Monoclinic MnFeIr2O6 from first principles

The starting structure is that of Pb2CoWO6 (C2/m), with Co replaced by Mn, Pb replaced by Ir, and W replaced by Fe.

Method
VASP relaxed the atoms and the lattice in PBE+U, with PBE PAW potentials (O, Mn_pv, Fe_pv, Ir), a 520 eV cutoff, Gaussian smearing of 0.05 eV, U = 3.9 eV on Mn d, U = 5.3 eV on Fe d and 4×4×6 k-points along the computed cell's own vectors. r2SCAN was run once at that geometry, with no U, from the same starting spins. The spins are collinear and spin–orbit coupling is left out, so no moment has an orbital part. An atom's moment is the part within a sphere round it, so the atoms' moments needn't add up to the cell's. In a test, such moments on V to Ni lay typically 0.2 to 0.4 μB from measured ordered moments. In a test, a search of spin orders like the one below ended with antiparallel spins for three in four known antiferromagnets, and with parallel ones for seven in eight ferromagnets.

Computing times, on virtual CPUs of a shared server
Method | k-points | Work | Runs | Total CPU time
PBE+U (VASP) | 4×4×6 | 1 cell of 10 atoms, relaxed | 10 | 6.6 h
r2SCAN (VASP) | 4×4×6 | 1 cell of 10 atoms, fixed geometry | 1 | 27 min
A total includes any relaxation, mostly from another method's geometry, and further runs for band edges, spin states, other properties or references, whose cells and meshes can differ.

The atoms moved far, or the cell changed much in shape, as it relaxed. So its bonds may not be those of the starting structure. In a metal, r2SCAN tends to overstate moments. The PBE+U formation energy is against the pure elements, each relaxed by the same method but with no U on Mn or Fe. It includes the fitted corrections of Wang et al. (2021) that the Materials Project uses: −0.687 eV for each O, −1.668 eV for each Mn and −2.256 eV for each Fe. In a test on known compounds, such values lay typically 0.05 eV per atom from measured enthalpies, and over 0.18 in one case of ten. It doesn't show whether the crystal is stable against other compounds.

Results
Net spin moment of the 10-atom cell: PBE+U gives 0.44 μB, r2SCAN gives 0.36 μB
Formation energy: PBE+U gives −1.138 eV/atom
Volume: PBE+U gives 12.06 Å³ per atom

In PBE+U the state given has antiparallel spins that don't cancel, and no gap or one of under 0.1 eV. Its spins started with sizes of 5 μB on Mn and 5 μB on Fe. The crystal was first relaxed from a start with parallel spins, and two other patterns of signs were then tried at that geometry. The lower lay 8 meV per atom of Fe or Mn below the first state, so it was relaxed in its turn and is the one given. The first had parallel spins, with a net moment of 8.26 μB for this cell. So small a difference leaves the true order open. The relaxation kept the symmetry of the atoms and their starting spins. Any distortions of under 0.02 Å were then averaged out.

Structure
The crystal is monoclinic, C2/m (No. 12), with a = 10.794 Å, b = 6.091 Å, c = 3.873 Å, β = 108.7°. These and the sites are of the conventional cell, and the computed one has 10 atoms.

Element | Site | Position | Spin moment in PBE+U (μB) | Spin moment in r2SCAN (μB)
O | 4i | 0.2201, 0, 0.0089 | −0.08 | 0.19
O | 8j | 0.1126, 0.2591, 0.3775 | −0.02 | 0.04
Mn | 2a | 0, 0, 0 | 4.58 | −4.45
Fe | 2d | 0, 1/2, 1/2 | −3.69 | 3.62
Ir | 4i | 0.2463, 0, 0.5362 | −0.15 | 0.35